Relaxed structures: TiNbInC

In TiNbInC, one C atom in 8 was replaced by B, N or Cl. All runs used one cell of 32 atoms, in which the atoms and the lattice relaxed.

B substituting for C in TiNbInC (P-6m2), 1 in 8, relaxed in PBE:
{"group": "P3m1", "cell": {"a": 6.312, "c": 14.469}, "sites": [["B", "1a", 0, 0, 0.2556], ["C", "1a", 0, 0, 0.7438], ["C", "3d", 0.0004, 0.5002, 0.2556], ["C", "3d", 0.5, 0.0001, 0.744], ["In", "1b", "1/3", "2/3", 0.9986], ["In", "1c", "2/3", "1/3", 0.5018], ["In", "3d", 0.1668, 0.3337, 0.5003], ["In", "3d", 0.3335, 0.1667, 0.9999], ["Nb", "1c", "2/3", "1/3", 0.1697], ["Nb", "1c", "2/3", "1/3", 0.8302], ["Nb", "3d", 0.1665, 0.333, 0.8302], ["Nb", "3d", 0.1687, 0.3373, 0.1686], ["Ti", "1b", "1/3", "2/3", 0.3312], ["Ti", "1b", "1/3", "2/3", 0.6686], ["Ti", "3d", 0.3332, 0.1666, 0.6684], ["Ti", "3d", 0.3405, 0.1703, 0.3333]]}

N substituting for C in TiNbInC (P-6m2), 1 in 8, relaxed in PBE:
{"group": "P3m1", "cell": {"a": 6.275, "c": 14.465}, "sites": [["C", "1a", 0, 0, 0.7433], ["C", "3d", 0.0001, 0.5, 0.7431], ["C", "3d", 0.5001, 0.0001, 0.2571], ["In", "1b", "1/3", "2/3", 0.0008], ["In", "1c", "2/3", "1/3", 0.499], ["In", "3d", 0.1665, 0.3331, 0.4997], ["In", "3d", 0.3333, 0.1666, 0], ["N", "1a", 0, 0, 0.2585], ["Nb", "1c", "2/3", "1/3", 0.17], ["Nb", "1c", "2/3", "1/3", 0.8301], ["Nb", "3d", 0.1666, 0.3332, 0.1702], ["Nb", "3d", 0.1668, 0.3336, 0.8303], ["Ti", "1b", "1/3", "2/3", 0.333], ["Ti", "1b", "1/3", "2/3", 0.6673], ["Ti", "3d", 0.3321, 0.166, 0.3318], ["Ti", "3d", 0.3332, 0.1666, 0.6674]]}

Cl substituting for C in TiNbInC (P-6m2), 1 in 8, relaxed in PBE:
{"group": "P3m1", "cell": {"a": 6.357, "c": 14.487}, "sites": [["C", "1a", 0, 0, 0.7438], ["C", "3d", 0, 0.5, 0.7434], ["C", "3d", 0.0008, 0.5004, 0.2553], ["Cl", "1a", 0, 0, 0.2625], ["In", "1b", "1/3", "2/3", 0.995], ["In", "1c", "2/3", "1/3", 0.5066], ["In", "3d", 0.1671, 0.3342, 0.5005], ["In", "3d", 0.3339, 0.1669, 0.9984], ["Nb", "1c", "2/3", "1/3", 0.1691], ["Nb", "1c", "2/3", "1/3", 0.829], ["Nb", "3d", 0.1665, 0.3331, 0.8293], ["Nb", "3d", 0.1773, 0.3546, 0.1652], ["Ti", "1b", "1/3", "2/3", 0.332], ["Ti", "1b", "1/3", "2/3", 0.6687], ["Ti", "3d", 0.3323, 0.1662, 0.6686], ["Ti", "3d", 0.3658, 0.1829, 0.3372]]}
